Relaxed structures: Hf4Ti3N7

A uniaxial stress strained Hf4Ti3N7 along [010]. Positive strain is tensile. Indices refer to the conventional cell of the ordered crystal (C2/m). On the cubic axes of the simpler crystal in which Ti and Hf aren't told apart, [010] is of the type <110>. The atoms and the rest of the lattice relaxed, so that the only stress is the imposed one.

Hf4Ti3N7 (C2/m), relaxed in PBEsol (VASP):
{"group": "C2/m", "cell": {"a": 13.563, "b": 3.099, "c": 7.605, "beta": 112.13}, "sites": [["Hf", "4i", 0.0681, 0.5, 0.7136], ["Hf", "4i", 0.2107, 0.5, 0.1492], ["N", "2c", 0, 0, 0.5], ["N", "4i", 0.0707, 0.5, 0.215], ["N", "4i", 0.1429, 0, 0.9302], ["N", "4i", 0.2123, 0.5, 0.6355], ["Ti", "2a", 0, 0, 0], ["Ti", "4i", 0.147, 0, 0.4286]]}

Hf4Ti3N7 (C2/m), -2% uniaxial strain along [010], relaxed in r2SCAN (VASP):
{"group": "C2/m", "cell": {"a": 13.701, "b": 3.054, "c": 7.701, "beta": 112.05}, "sites": [["Hf", "4i", 0.0672, 0.5, 0.7139], ["Hf", "4i", 0.2096, 0.5, 0.149], ["N", "2c", 0, 0, 0.5], ["N", "4i", 0.0708, 0.5, 0.2158], ["N", "4i", 0.1437, 0, 0.9294], ["N", "4i", 0.2115, 0.5, 0.6378], ["Ti", "2a", 0, 0, 0], ["Ti", "4i", 0.1486, 0, 0.4295]]}

Hf4Ti3N7 (C2/m), -2% uniaxial strain along [010], relaxed in PBEsol (VASP):
{"group": "C2/m", "cell": {"a": 13.594, "b": 3.037, "c": 7.654, "beta": 111.88}, "sites": [["Hf", "4i", 0.0679, 0.5, 0.7138], ["Hf", "4i", 0.2106, 0.5, 0.1492], ["N", "2c", 0, 0, 0.5], ["N", "4i", 0.0707, 0.5, 0.2151], ["N", "4i", 0.1431, 0, 0.9302], ["N", "4i", 0.2119, 0.5, 0.6349], ["Ti", "2a", 0, 0, 0], ["Ti", "4i", 0.1474, 0, 0.4288]]}

Hf4Ti3N7 (C2/m), -1% uniaxial strain along [010], relaxed in r2SCAN (VASP):
{"group": "C2/m", "cell": {"a": 13.683, "b": 3.086, "c": 7.678, "beta": 112.15}, "sites": [["Hf", "4i", 0.0673, 0.5, 0.7138], ["Hf", "4i", 0.2097, 0.5, 0.149], ["N", "2c", 0, 0, 0.5], ["N", "4i", 0.0708, 0.5, 0.2157], ["N", "4i", 0.1437, 0, 0.9294], ["N", "4i", 0.2118, 0.5, 0.6381], ["Ti", "2a", 0, 0, 0], ["Ti", "4i", 0.1484, 0, 0.4294]]}

Hf4Ti3N7 (C2/m), -1% uniaxial strain along [010], relaxed in PBEsol (VASP):
{"group": "C2/m", "cell": {"a": 13.579, "b": 3.068, "c": 7.629, "beta": 112.01}, "sites": [["Hf", "4i", 0.068, 0.5, 0.7137], ["Hf", "4i", 0.2107, 0.5, 0.1492], ["N", "2c", 0, 0, 0.5], ["N", "4i", 0.0707, 0.5, 0.2151], ["N", "4i", 0.143, 0, 0.9302], ["N", "4i", 0.2121, 0.5, 0.6352], ["Ti", "2a", 0, 0, 0], ["Ti", "4i", 0.1472, 0, 0.4287]]}

Hf4Ti3N7 (C2/m), +1% uniaxial strain along [010], relaxed in r2SCAN (VASP):
{"group": "C2/m", "cell": {"a": 13.643, "b": 3.148, "c": 7.633, "beta": 112.32}, "sites": [["Hf", "4i", 0.0675, 0.5, 0.7135], ["Hf", "4i", 0.2099, 0.5, 0.149], ["N", "2c", 0, 0, 0.5], ["N", "4i", 0.0707, 0.5, 0.2155], ["N", "4i", 0.1435, 0, 0.9294], ["N", "4i", 0.2123, 0.5, 0.6387], ["Ti", "2a", 0, 0, 0], ["Ti", "4i", 0.148, 0, 0.4293]]}

Hf4Ti3N7 (C2/m), +1% uniaxial strain along [010], relaxed in PBEsol (VASP):
{"group": "C2/m", "cell": {"a": 13.544, "b": 3.13, "c": 7.58, "beta": 112.23}, "sites": [["Hf", "4i", 0.0682, 0.5, 0.7135], ["Hf", "4i", 0.2108, 0.5, 0.1492], ["N", "2c", 0, 0, 0.5], ["N", "4i", 0.0707, 0.5, 0.2149], ["N", "4i", 0.1428, 0, 0.9302], ["N", "4i", 0.2126, 0.5, 0.6358], ["Ti", "2a", 0, 0, 0], ["Ti", "4i", 0.1469, 0, 0.4285]]}

Hf4Ti3N7 (C2/m), +2% uniaxial strain along [010], relaxed in r2SCAN (VASP):
{"group": "C2/m", "cell": {"a": 13.618, "b": 3.179, "c": 7.611, "beta": 112.4}, "sites": [["Hf", "4i", 0.0677, 0.5, 0.7134], ["Hf", "4i", 0.2101, 0.5, 0.149], ["N", "2c", 0, 0, 0.5], ["N", "4i", 0.0707, 0.5, 0.2153], ["N", "4i", 0.1434, 0, 0.9295], ["N", "4i", 0.2126, 0.5, 0.639], ["Ti", "2a", 0, 0, 0], ["Ti", "4i", 0.1477, 0, 0.4291]]}

Hf4Ti3N7 (C2/m), +2% uniaxial strain along [010], relaxed in PBEsol (VASP):
{"group": "C2/m", "cell": {"a": 13.523, "b": 3.161, "c": 7.557, "beta": 112.34}, "sites": [["Hf", "4i", 0.0683, 0.5, 0.7134], ["Hf", "4i", 0.2109, 0.5, 0.1492], ["N", "2c", 0, 0, 0.5], ["N", "4i", 0.0706, 0.5, 0.2148], ["N", "4i", 0.1427, 0, 0.9302], ["N", "4i", 0.2129, 0.5, 0.636], ["Ti", "2a", 0, 0, 0], ["Ti", "4i", 0.1467, 0, 0.4283]]}

Hf4Ti3N7 (C2/m), +2% uniaxial strain along [010], other dimensions held, relaxed in r2SCAN (VASP):
{"group": "C2/m", "cell": {"a": 13.664, "b": 3.179, "c": 7.655, "beta": 112.24}, "sites": [["Hf", "4i", 0.0675, 0.5, 0.7133], ["Hf", "4i", 0.2098, 0.5, 0.1488], ["N", "2c", 0, 0, 0.5], ["N", "4i", 0.0708, 0.5, 0.2155], ["N", "4i", 0.1434, 0, 0.9293], ["N", "4i", 0.2127, 0.5, 0.6396], ["Ti", "2a", 0, 0, 0], ["Ti", "4i", 0.1482, 0, 0.4297]]}

Hf4Ti3N7 (C2/m), +2% uniaxial strain along [010], other dimensions held, relaxed in PBEsol (VASP):
{"group": "C2/m", "cell": {"a": 13.563, "b": 3.161, "c": 7.605, "beta": 112.13}, "sites": [["Hf", "4i", 0.0682, 0.5, 0.7133], ["Hf", "4i", 0.2108, 0.5, 0.149], ["N", "2c", 0, 0, 0.5], ["N", "4i", 0.0707, 0.5, 0.2149], ["N", "4i", 0.1427, 0, 0.9301], ["N", "4i", 0.213, 0.5, 0.6366], ["Ti", "2a", 0, 0, 0], ["Ti", "4i", 0.147, 0, 0.4289]]}
